Relaxed structures: La2InGa4Al3

In La2InGa4Al3, one Ga atom in 12 (site 1 of 3) was replaced by Si, Zn or Au. All runs used one cell of 30 atoms, in which the atoms and the lattice relaxed.

La2InGa4Al3 (P-4m2), relaxed in r2SCAN (VASP):
{"group": "P-4m2", "cell": {"a": 4.522, "c": 10.486}, "sites": [["Al", "1b", 0.5, 0.5, 0], ["Al", "2g", 0, 0.5, 0.3802], ["Ga", "1c", 0.5, 0.5, 0.5], ["Ga", "1d", 0, 0, 0.5], ["Ga", "2g", 0, 0.5, 0.1426], ["In", "1a", 0, 0, 0], ["La", "2g", 0, 0.5, 0.7365]]}

La2InGa4Al3 (started in P-4m2), relaxed in PBEsol (VASP) (doubtful: it relaxed to a cell whose proportions differ from the given one's by over 8%):
{"group": "C222", "cell": {"a": 6.229, "b": 6.242, "c": 10.732}, "sites": [["Al", "2b", 0, 0.5, 0], ["Al", "4k", 0.25, 0.25, 0.3761], ["Ga", "2c", 0, 0.5, 0.5], ["Ga", "2d", 0, 0, 0.5], ["Ga", "4k", 0.25, 0.25, 0.1452], ["In", "2a", 0, 0, 0], ["La", "4k", 0.25, 0.25, 0.7388]]}

Si substituting for Ga (site 1 of 3) in La2InGa4Al3 (P-4m2), 1 in 12, relaxed in r2SCAN (VASP):
{"group": "C222", "cell": {"a": 6.422, "b": 19.236, "c": 10.405}, "sites": [["Al", "2b", 0, 0.5, 0], ["Al", "4g", 0, 0.1649, 0], ["Al", "4k", 0.25, 0.25, 0.3749], ["Al", "8l", 0.2473, 0.4157, 0.6137], ["Ga", "2d", 0, 0, 0.5], ["Ga", "4h", 0, 0.1697, 0.5], ["Ga", "4h", 0, 0.3292, 0.5], ["Ga", "4k", 0.25, 0.25, 0.1373], ["Ga", "8l", 0.2499, 0.4176, 0.8543], ["In", "2a", 0, 0, 0], ["In", "4g", 0, 0.3358, 0], ["La", "4k", 0.25, 0.25, 0.741], ["La", "8l", 0.2499, 0.0831, 0.2665], ["Si", "2c", 0, 0.5, 0.5]]}

Si substituting for Ga (site 1 of 3) in La2InGa4Al3 (P-4m2), 1 in 12, relaxed in PBEsol (VASP) (doubtful: it relaxed to a cell whose proportions differ from the given one's by over 8%):
{"group": "C222", "cell": {"a": 6.274, "b": 18.837, "c": 10.583}, "sites": [["Al", "2b", 0, 0.5, 0], ["Al", "4g", 0, 0.1652, 0], ["Al", "4k", 0.25, 0.25, 0.3718], ["Al", "8l", 0.2469, 0.4158, 0.6172], ["Ga", "2d", 0, 0, 0.5], ["Ga", "4h", 0, 0.1694, 0.5], ["Ga", "4h", 0, 0.3295, 0.5], ["Ga", "4k", 0.25, 0.25, 0.1397], ["Ga", "8l", 0.25, 0.0825, 0.8524], ["In", "2a", 0, 0, 0], ["In", "4g", 0, 0.3356, 0], ["La", "4k", 0.25, 0.25, 0.7414], ["La", "8l", 0.2499, 0.0826, 0.2643], ["Si", "2c", 0, 0.5, 0.5]]}

Zn substituting for Ga (site 1 of 3) in La2InGa4Al3 (P-4m2), 1 in 12, relaxed in r2SCAN (VASP):
{"group": "C222", "cell": {"a": 6.348, "b": 19.063, "c": 10.572}, "sites": [["Al", "2b", 0, 0.5, 0], ["Al", "4g", 0, 0.1674, 0], ["Al", "4k", 0.25, 0.25, 0.3833], ["Al", "8l", 0.2465, 0.4191, 0.6227], ["Ga", "2d", 0, 0, 0.5], ["Ga", "4h", 0, 0.1638, 0.5], ["Ga", "4h", 0, 0.3361, 0.5], ["Ga", "4k", 0.25, 0.25, 0.1462], ["Ga", "8l", 0.2498, 0.0838, 0.858], ["In", "2a", 0, 0, 0], ["In", "4g", 0, 0.332, 0], ["La", "4k", 0.25, 0.25, 0.7342], ["La", "8l", 0.2497, 0.4167, 0.2616], ["Zn", "2c", 0, 0.5, 0.5]]}

Zn substituting for Ga (site 1 of 3) in La2InGa4Al3 (P-4m2), 1 in 12, relaxed in PBEsol (VASP) (doubtful: it relaxed to a cell whose proportions differ from the given one's by over 8%):
{"group": "C222", "cell": {"a": 6.21, "b": 18.585, "c": 10.792}, "sites": [["Al", "2b", 0, 0.5, 0], ["Al", "4g", 0, 0.1672, 0], ["Al", "4k", 0.25, 0.25, 0.3793], ["Al", "8l", 0.2461, 0.4191, 0.6256], ["Ga", "2d", 0, 0, 0.5], ["Ga", "4h", 0, 0.1639, 0.5], ["Ga", "4h", 0, 0.3358, 0.5], ["Ga", "4k", 0.25, 0.25, 0.1484], ["Ga", "8l", 0.2499, 0.0838, 0.8548], ["In", "2a", 0, 0, 0], ["In", "4g", 0, 0.3323, 0], ["La", "4k", 0.25, 0.25, 0.7371], ["La", "8l", 0.2495, 0.0837, 0.2599], ["Zn", "2c", 0, 0.5, 0.5]]}

Au substituting for Ga (site 1 of 3) in La2InGa4Al3 (P-4m2), 1 in 12, relaxed in r2SCAN (VASP):
{"group": "C222", "cell": {"a": 6.359, "b": 19.062, "c": 10.589}, "sites": [["Al", "2b", 0, 0.5, 0], ["Al", "4g", 0, 0.1673, 0], ["Al", "4k", 0.25, 0.25, 0.3817], ["Al", "8l", 0.2447, 0.4191, 0.6223], ["Au", "2c", 0, 0.5, 0.5], ["Ga", "2d", 0, 0, 0.5], ["Ga", "4h", 0, 0.1643, 0.5], ["Ga", "4h", 0, 0.3341, 0.5], ["Ga", "4k", 0.25, 0.25, 0.1454], ["Ga", "8l", 0.25, 0.0837, 0.8574], ["In", "2a", 0, 0, 0], ["In", "4g", 0, 0.3323, 0], ["La", "4k", 0.25, 0.25, 0.7347], ["La", "8l", 0.2462, 0.084, 0.2604]]}

Au substituting for Ga (site 1 of 3) in La2InGa4Al3 (P-4m2), 1 in 12, relaxed in PBEsol (VASP) (doubtful: it relaxed to a cell whose proportions differ from the given one's by over 8%):
{"group": "C222", "cell": {"a": 6.214, "b": 18.619, "c": 10.788}, "sites": [["Al", "2b", 0, 0.5, 0], ["Al", "4g", 0, 0.1673, 0], ["Al", "4k", 0.25, 0.25, 0.3779], ["Al", "8l", 0.2448, 0.4188, 0.6254], ["Au", "2c", 0, 0.5, 0.5], ["Ga", "2d", 0, 0, 0.5], ["Ga", "4h", 0, 0.1646, 0.5], ["Ga", "4h", 0, 0.3339, 0.5], ["Ga", "4k", 0.25, 0.25, 0.1475], ["Ga", "8l", 0.2497, 0.4163, 0.8544], ["In", "2a", 0, 0, 0], ["In", "4g", 0, 0.3325, 0], ["La", "4k", 0.25, 0.25, 0.7378], ["La", "8l", 0.2462, 0.0843, 0.2584]]}
